Relaxed structures: Mn5Co

Superlattices of Mn5Co and Mn5Fe were built with (001) interfaces. Each has n planes of Co and then n of Fe, and n was varied. Each stands free: its atoms and lattice relaxed, so the two kinds of layer share one in-plane lattice. The two pure crystals are given unstrained, in the same structure.

Mn10FeCo (Cmmm), 2 + 2 superlattice, spin-polarized, relaxed in PBEsol (doubtful):
{"group": "Cmmm", "cell": {"a": 3.486, "b": 10.599, "c": 13.736}, "sites": [["Co", "4l", 0, 0.5, 0.1251], ["Fe", "4l", 0, 0.5, 0.3756], ["Mn", "2a", 0, 0, 0], ["Mn", "2d", 0, 0, 0.5], ["Mn", "4i", 0, 0.3361, 0], ["Mn", "4j", 0, 0.3361, 0.5], ["Mn", "4k", 0, 0, 0.2504], ["Mn", "8n", 0, 0.1614, 0.1251], ["Mn", "8n", 0, 0.1626, 0.3752], ["Mn", "8n", 0, 0.3362, 0.2496]]}

Mn10FeCo (Cmmm), 2 + 2 superlattice, spin-polarized, relaxed in r2SCAN (doubtful):
{"group": "Cmmm", "cell": {"a": 3.869, "b": 10.39, "c": 15.458}, "sites": [["Co", "4l", 0, 0.5, 0.1264], ["Fe", "4l", 0, 0.5, 0.3767], ["Mn", "2a", 0, 0, 0], ["Mn", "2d", 0, 0, 0.5], ["Mn", "4i", 0, 0.3412, 0], ["Mn", "4j", 0, 0.3369, 0.5], ["Mn", "4k", 0, 0, 0.2541], ["Mn", "8n", 0, 0.1635, 0.1257], ["Mn", "8n", 0, 0.1655, 0.3754], ["Mn", "8n", 0, 0.3385, 0.2503]]}

Mn5Fe (Cmmm), spin-polarized, relaxed in PBEsol (doubtful):
{"group": "Cmmm", "cell": {"a": 3.496, "b": 10.568, "c": 3.435}, "sites": [["Fe", "2c", 0, 0.5, 0.5], ["Mn", "2a", 0, 0, 0], ["Mn", "4i", 0, 0.3359, 0], ["Mn", "4j", 0, 0.1624, 0.5]]}

Mn5Fe (Cmmm), spin-polarized, relaxed in r2SCAN (doubtful):
{"group": "Cmmm", "cell": {"a": 3.775, "b": 10.91, "c": 3.781}, "sites": [["Fe", "2c", 0, 0.5, 0.5], ["Mn", "2a", 0, 0, 0], ["Mn", "4i", 0, 0.3352, 0], ["Mn", "4j", 0, 0.1651, 0.5]]}
